Relaxed structures: EuPt4In

In EuPt4In, one Eu atom in 4 was replaced by K, Sr or Y. All runs used one cell of 24 atoms, in which the atoms and the lattice relaxed.

K substituting for Eu in EuPt4In (F-43m), 1 in 4, spin-polarized, relaxed in PBEsol (our DFT code):
{"group": "P-43m", "cell": {"a": 7.584}, "sites": [["Eu", "3c", 0, 0.5, 0.5], ["In", "4e", 0.2431, 0.2431, 0.2431], ["K", "1a", 0, 0, 0], ["Pt", "4e", 0.3762, 0.3762, 0.6238], ["Pt", "12i", 0.1264, 0.1264, 0.6215]]}

K substituting for Eu in EuPt4In (F-43m), 1 in 4, spin-polarized, relaxed in r2SCAN (VASP):
{"group": "P-43m", "cell": {"a": 7.647}, "sites": [["Eu", "3c", 0, 0.5, 0.5], ["In", "4e", 0.2419, 0.2419, 0.2419], ["K", "1a", 0, 0, 0], ["Pt", "4e", 0.3763, 0.3763, 0.6237], ["Pt", "12i", 0.1264, 0.1264, 0.6215]]}

Sr substituting for Eu in EuPt4In (F-43m), 1 in 4, spin-polarized, relaxed in PBEsol (our DFT code):
{"group": "P-43m", "cell": {"a": 7.591}, "sites": [["Eu", "3c", 0, 0.5, 0.5], ["In", "4e", 0.2507, 0.2507, 0.2507], ["Pt", "4e", 0.3758, 0.3758, 0.6242], ["Pt", "12i", 0.1255, 0.1255, 0.6226], ["Sr", "1a", 0, 0, 0]]}

Sr substituting for Eu in EuPt4In (F-43m), 1 in 4, spin-polarized, relaxed in r2SCAN (VASP):
{"group": "P-43m", "cell": {"a": 7.655}, "sites": [["Eu", "3c", 0, 0.5, 0.5], ["In", "4e", 0.2509, 0.2509, 0.2509], ["Pt", "4e", 0.3758, 0.3758, 0.6242], ["Pt", "12i", 0.1254, 0.1254, 0.6227], ["Sr", "1a", 0, 0, 0]]}

Y substituting for Eu in EuPt4In (F-43m), 1 in 4, spin-polarized, relaxed in PBEsol (our DFT code):
{"group": "P-43m", "cell": {"a": 7.57}, "sites": [["Eu", "3c", 0, 0.5, 0.5], ["In", "4e", 0.2508, 0.2508, 0.2508], ["Pt", "4e", 0.3751, 0.3751, 0.6249], ["Pt", "12i", 0.1232, 0.1232, 0.6268], ["Y", "1a", 0, 0, 0]]}

Y substituting for Eu in EuPt4In (F-43m), 1 in 4, spin-polarized, relaxed in r2SCAN (VASP):
{"group": "P-43m", "cell": {"a": 7.631}, "sites": [["Eu", "3c", 0, 0.5, 0.5], ["In", "4e", 0.2507, 0.2507, 0.2507], ["Pt", "4e", 0.3751, 0.3751, 0.6249], ["Pt", "12i", 0.1229, 0.1229, 0.6272], ["Y", "1a", 0, 0, 0]]}
